Relaxed structures: HfZr3C2N2

The amount of S in HfZr3C2N2 was varied, by putting it in place of one N atom (next to 1 Hf and 5 Zr) in cells of 32 and 16 atoms. In each cell the atoms and the lattice relaxed.

HfZr3C2N2 (Cm), relaxed in PBE (VASP):
{"group": "Cm", "cell": {"a": 10.882, "b": 3.282, "c": 5.682, "beta": 100.04}, "sites": [["C", "2a", 0.2511, 0.5, 0.251], ["C", "2a", 0.4975, 0, 0.5041], ["Hf", "2a", 0.3757, 0.5, 0.6234], ["N", "2a", 0.0005, 0, 0.9945], ["N", "2a", 0.2509, 0, 0.7496], ["Zr", "2a", 0.1249, 0.5, 0.8751], ["Zr", "2a", 0.1249, 0, 0.3751], ["Zr", "2a", 0.3745, 0, 0.1272]]}

HfZr3C2N2 (Cm), relaxed in SCAN (VASP):
{"group": "Cm", "cell": {"a": 10.843, "b": 3.27, "c": 5.663, "beta": 100.05}, "sites": [["C", "2a", 0.2514, 0.5, 0.2518], ["C", "2a", 0.4969, 0, 0.5052], ["Hf", "2a", 0.376, 0.5, 0.6224], ["N", "2a", 0.0004, 0, 0.9935], ["N", "2a", 0.2511, 0, 0.7493], ["Zr", "2a", 0.1248, 0.5, 0.8752], ["Zr", "2a", 0.1251, 0, 0.3757], ["Zr", "2a", 0.3743, 0, 0.1269]]}

S substituting for N (next to 1 Hf and 5 Zr) in HfZr3C2N2 (Cm), 12.5% S, relaxed in PBE (VASP):
32
Lattice="4.4905 -1.6582 5.6458 5.4904 4.9651 -0.0045 -1.0037 6.6211 5.6469" pbc="T T T"
Zr 3.908 3.223 0.79
C 2.492 1.634 1.43
Zr 0.978 3.307 2.101
Zr 6.533 4.972 2.25
C 4.952 3.307 2.857
C 4.956 6.624 2.857
Hf 3.507 1.657 3.544
Hf 3.507 4.974 3.508
N 2.031 3.281 4.219
N 2.014 6.625 4.218
N 7.5 4.968 4.255
Zr 0.603 4.84 4.89
Zr 5.977 3.327 4.953
Zr 5.962 6.614 4.953
N 4.507 1.655 5.616
N 4.493 4.963 5.613
N 4.489 8.272 5.608
Zr 2.999 3.306 6.356
Zr 8.373 5.058 6.404
Zr 2.985 6.61 6.35
C 1.497 4.961 7.03
C 6.991 3.307 7.077
C 6.967 6.64 7.077
Zr 5.472 8.274 7.729
Zr 5.476 4.963 7.779
C 3.96 3.304 8.472
C 3.958 6.621 8.481
Hf 2.453 4.94 9.024
Hf 8.006 6.621 9.169
N 6.509 8.298 9.862
Zr 5.079 6.737 10.52
S 3.499 4.964 11.272

S substituting for N (next to 1 Hf and 5 Zr) in HfZr3C2N2 (Cm), 25% S, relaxed in PBE (VASP):
16
Lattice="5.5367 -1.6669 -0.0046 -1.01 3.3385 5.7021 -1.0134 -3.3404 5.7026" pbc="T T T"
C 2.525 -1.673 1.443
Zr 1.048 -0.007 2.247
C 4.995 -3.339 2.869
C 4.997 0.005 2.868
Hf 3.553 -1.674 3.553
N 2.027 -3.333 4.26
N 2.073 -0.004 4.269
Zr 0.582 -1.571 4.943
Zr 0.601 1.574 4.954
N -1.002 0 5.669
Zr 2.912 -3.262 6.463
Zr 2.93 -0.081 6.476
C 1.467 -1.666 7.132
Zr -0.034 0.006 7.839
Hf 2.462 -1.661 9.131
S -2.019 -0.003 11.382

S substituting for N (next to 1 Hf and 5 Zr) in HfZr3C2N2 (Cm), 25% S, relaxed in SCAN (VASP):
16
Lattice="5.5155 -1.6612 -0.0058 -1.0069 3.3284 5.6834 -1.011 -3.3296 5.6833" pbc="T T T"
C 2.518 -1.667 1.444
Zr 1.045 -0.006 2.241
C 4.967 -3.328 2.863
C 4.968 0.005 2.862
Hf 3.543 -1.669 3.532
N 2.019 -3.321 4.245
N 2.069 -0.002 4.252
Zr 0.58 -1.562 4.928
Zr 0.597 1.566 4.939
N -1 0 5.645
Zr 2.899 -3.248 6.439
Zr 2.916 -0.083 6.453
C 1.462 -1.661 7.113
Zr -0.033 0.007 7.819
Hf 2.453 -1.656 9.092
S 3.5 -1.664 11.331
